SrCa3Hg8 (Cm)

SrCa3Hg8 was built from CaAu2 (Imma) by replacing Au by Hg, then replacing 25% of the Ca by Sr in an ordered pattern.

How was it computed?
PBEsol: plane-wave DFT (our DFT code), gave the structure
PET-OMAD-S: machine-learned potential, relaxed for itself

Computing times, on virtual CPUs of a shared AMD EPYC server
Method | k-points | One run
PBEsol (our DFT code) | 6×6×6 | 1.7 min on 2 CPUs
r2SCAN (our DFT code) | 6×6×6 | 2.2 min on 2 CPUs
HSE06 (our DFT code) | 6×6×6 | 1.9 min on 16 CPUs
PET-OMAD-S | n/a | under 1 s on 1 CPU
One run is the wall time to compute the 12-atom cell from scratch, at fixed geometry with those k-points, plus any analysis of its bands, orbitals and charges, which differs between methods.

PBEsol: This metal's shear constants change too much with the k-mesh or smearing to give. The density of states is a broadened average over interpolated bands, and can be 20% or more from the value at the Fermi level itself.

What does the calculation predict?
Property | PBEsol | PET-OMAD-S
Formation energy (eV/atom) | −0.553 | −0.553
Volume per atom (Å³) | 25.08 | 25.06
Bulk modulus (GPa) | 45 | 43
Density of states within 0.4 eV of E_F (states/eV per atom) | 0.51 | n/a

It has no band gap in PBEsol, and the states at the Fermi level are mainly Hg p and Ca d. r2SCAN-L in the program VASP has no result, as it failed a test of convergence.

What is known of its stability?
At 0 K, PBEsol finds no imaginary vibration at the zone centre. r2SCAN in our DFT code and the hybrid HSE06 in our DFT code relax the crystal into a higher symmetry, or very nearly so. Its PBEsol energy of mixing from CaHg2 and SrHg2 in the Imma structure is +6 meV/atom.

Where are the atoms?
The crystal is monoclinic (Cm). Its primitive cell in POSCAR format:
SrCa3Hg8
1.0
2.4661 3.5861 4.2651
2.4661 -3.5861 4.2651
7.3785 3.5861 -4.2536
Sr Ca Hg
1 3 8
Direct
0.7701 0.2629 0.9928
0.7651 0.7542 0.4891
0.2311 0.7388 0.0077
0.2336 0.2441 0.5105
0.1902 0.3097 0.1687
0.1883 0.8105 0.6656
0.8103 0.6908 0.8309
0.8216 0.1786 0.3348
0.641 0.8589 0.1687
0.6449 0.354 0.6656
0.3599 0.1412 0.8309
0.3438 0.6564 0.3348